Relaxed structures: Cd8SeTe7

In Cd8SeTe7, every Cd atom was replaced by Zn or Hg. Each began in the structure of Cd8SeTe7, and the atoms and the lattice relaxed within its symmetry.

Cd8SeTe7 (P-4m2), relaxed in PBEsol (our DFT code):
{"group": "P-4m2", "cell": {"a": 9.113, "c": 6.425}, "sites": [["Cd", "4j", 0, 0.2398, 0.7626], ["Cd", "4k", 0.2484, 0.5, 0.254], ["Se", "1a", 0, 0, 0], ["Te", "1b", 0.5, 0.5, 0], ["Te", "2g", 0, 0.5, 0.9986], ["Te", "4i", 0.2462, 0.2462, 0.5]]}

Cd8SeTe7 (P-4m2), relaxed in PBEsol+D3(BJ) (Quantum ESPRESSO):
{"group": "P-4m2", "cell": {"a": 9.024, "c": 6.358}, "sites": [["Cd", "4j", 0, 0.2395, 0.7633], ["Cd", "4k", 0.2485, 0.5, 0.2544], ["Se", "1a", 0, 0, 0], ["Te", "1b", 0.5, 0.5, 0], ["Te", "2g", 0, 0.5, 0.9983], ["Te", "4i", 0.2459, 0.2459, 0.5]]}

Cd8SeTe7 (P-4m2), relaxed in r2SCAN+D3(BJ)-ATM (our DFT code):
{"group": "P-4m2", "cell": {"a": 9.162, "c": 6.462}, "sites": [["Cd", "4j", 0, 0.2396, 0.763], ["Cd", "4k", 0.2485, 0.5, 0.2542], ["Se", "1a", 0, 0, 0], ["Te", "1b", 0.5, 0.5, 0], ["Te", "2g", 0, 0.5, 0.9986], ["Te", "4i", 0.246, 0.246, 0.5]]}

Cd8SeTe7 (P-4m2), relaxed in BLYP+D3(BJ) (SIESTA):
{"group": "P-4m2", "cell": {"a": 9.114, "c": 6.423}, "sites": [["Cd", "4j", 0, 0.2393, 0.7644], ["Cd", "4k", 0.2486, 0.5, 0.2551], ["Se", "1a", 0, 0, 0], ["Te", "1b", 0.5, 0.5, 0], ["Te", "2g", 0, 0.5, 0.9982], ["Te", "4i", 0.2455, 0.2455, 0.5]]}

Zn8SeTe7 (P-4m2), relaxed in PBEsol (our DFT code):
{"group": "P-4m2", "cell": {"a": 8.513, "c": 6.0}, "sites": [["Se", "1a", 0, 0, 0], ["Te", "1b", 0.5, 0.5, 0], ["Te", "2g", 0, 0.5, 0.9989], ["Te", "4i", 0.2461, 0.2461, 0.5], ["Zn", "4j", 0, 0.2388, 0.763], ["Zn", "4k", 0.248, 0.5, 0.254]]}

Zn8SeTe7 (P-4m2), relaxed in PBEsol+D3(BJ) (Quantum ESPRESSO):
{"group": "P-4m2", "cell": {"a": 8.415, "c": 5.928}, "sites": [["Se", "1a", 0, 0, 0], ["Te", "1b", 0.5, 0.5, 0], ["Te", "2g", 0, 0.5, 0.9984], ["Te", "4i", 0.2459, 0.2459, 0.5], ["Zn", "4j", 0, 0.2382, 0.7639], ["Zn", "4k", 0.2479, 0.5, 0.2543]]}

Zn8SeTe7 (P-4m2), relaxed in r2SCAN+D3(BJ)-ATM (our DFT code):
{"group": "P-4m2", "cell": {"a": 8.536, "c": 6.02}, "sites": [["Se", "1a", 0, 0, 0], ["Te", "1b", 0.5, 0.5, 0], ["Te", "2g", 0, 0.5, 0.999], ["Te", "4i", 0.2461, 0.2461, 0.5], ["Zn", "4j", 0, 0.2387, 0.7631], ["Zn", "4k", 0.248, 0.5, 0.2541]]}

Zn8SeTe7 (P-4m2), relaxed in BLYP+D3(BJ) (SIESTA):
{"group": "P-4m2", "cell": {"a": 8.515, "c": 5.992}, "sites": [["Se", "1a", 0, 0, 0], ["Te", "1b", 0.5, 0.5, 0], ["Te", "2g", 0, 0.5, 0.9981], ["Te", "4i", 0.2458, 0.2458, 0.5], ["Zn", "4j", 0, 0.2385, 0.764], ["Zn", "4k", 0.248, 0.5, 0.2546]]}

Hg8SeTe7 (P-4m2), relaxed in r2SCAN (our DFT code):
{"group": "P-4m2", "cell": {"a": 9.237, "c": 6.512}, "sites": [["Hg", "4j", 0, 0.2416, 0.7625], ["Hg", "4k", 0.2492, 0.5, 0.255], ["Se", "1a", 0, 0, 0], ["Te", "1b", 0.5, 0.5, 0], ["Te", "2g", 0, 0.5, 0.0007], ["Te", "4i", 0.2463, 0.2463, 0.5]]}

Hg8SeTe7 (P-4m2), relaxed in PBEsol (our DFT code):
{"group": "P-4m2", "cell": {"a": 9.154, "c": 6.445}, "sites": [["Hg", "4j", 0, 0.2415, 0.7622], ["Hg", "4k", 0.2491, 0.5, 0.2546], ["Se", "1a", 0, 0, 0], ["Te", "1b", 0.5, 0.5, 0], ["Te", "2g", 0, 0.5, 0.0003], ["Te", "4i", 0.2464, 0.2464, 0.5]]}

Hg8SeTe7 (P-4m2), relaxed in r2SCAN+D3(BJ)-ATM (our DFT code):
{"group": "P-4m2", "cell": {"a": 9.192, "c": 6.483}, "sites": [["Hg", "4j", 0, 0.2416, 0.7629], ["Hg", "4k", 0.2493, 0.5, 0.2553], ["Se", "1a", 0, 0, 0], ["Te", "1b", 0.5, 0.5, 0], ["Te", "2g", 0, 0.5, 0.0008], ["Te", "4i", 0.2461, 0.2461, 0.5]]}

Hg8SeTe7 (P-4m2), relaxed in BLYP+D3(BJ) (SIESTA):
{"group": "P-4m2", "cell": {"a": 9.13, "c": 6.434}, "sites": [["Hg", "4j", 0, 0.2412, 0.7628], ["Hg", "4k", 0.2491, 0.5, 0.2549], ["Se", "1a", 0, 0, 0], ["Te", "1b", 0.5, 0.5, 0], ["Te", "2g", 0, 0.5, 0.9995], ["Te", "4i", 0.2461, 0.2461, 0.5]]}

Hg8SeTe7 (P-4m2), held on the lattice of Cd8SeTe7, relaxed in r2SCAN (our DFT code):
{"group": "P-4m2", "cell": {"a": 9.205, "c": 6.494}, "sites": [["Hg", "4j", 0, 0.2416, 0.7628], ["Hg", "4k", 0.2493, 0.5, 0.2553], ["Se", "1a", 0, 0, 0], ["Te", "1b", 0.5, 0.5, 0], ["Te", "2g", 0, 0.5, 0.0009], ["Te", "4i", 0.2462, 0.2462, 0.5]]}

Hg8SeTe7 (P-4m2), held on the lattice of Cd8SeTe7, relaxed in PBEsol (our DFT code):
{"group": "P-4m2", "cell": {"a": 9.113, "c": 6.425}, "sites": [["Hg", "4j", 0, 0.2415, 0.7625], ["Hg", "4k", 0.2492, 0.5, 0.2549], ["Se", "1a", 0, 0, 0], ["Te", "1b", 0.5, 0.5, 0], ["Te", "2g", 0, 0.5, 0.0005], ["Te", "4i", 0.2463, 0.2463, 0.5]]}

Hg8SeTe7 (P-4m2), held on the lattice of Cd8SeTe7, relaxed in r2SCAN+D3(BJ)-ATM (our DFT code):
{"group": "P-4m2", "cell": {"a": 9.162, "c": 6.462}, "sites": [["Hg", "4j", 0, 0.2417, 0.7632], ["Hg", "4k", 0.2495, 0.5, 0.2556], ["Se", "1a", 0, 0, 0], ["Te", "1b", 0.5, 0.5, 0], ["Te", "2g", 0, 0.5, 0.001], ["Te", "4i", 0.246, 0.246, 0.5]]}

Hg8SeTe7 (P-4m2), held on the lattice of Cd8SeTe7, relaxed in BLYP+D3(BJ) (SIESTA):
{"group": "P-4m2", "cell": {"a": 9.114, "c": 6.422}, "sites": [["Hg", "4j", 0, 0.2413, 0.7631], ["Hg", "4k", 0.2493, 0.5, 0.2552], ["Se", "1a", 0, 0, 0], ["Te", "1b", 0.5, 0.5, 0], ["Te", "2g", 0, 0.5, 0.9998], ["Te", "4i", 0.246, 0.246, 0.5]]}
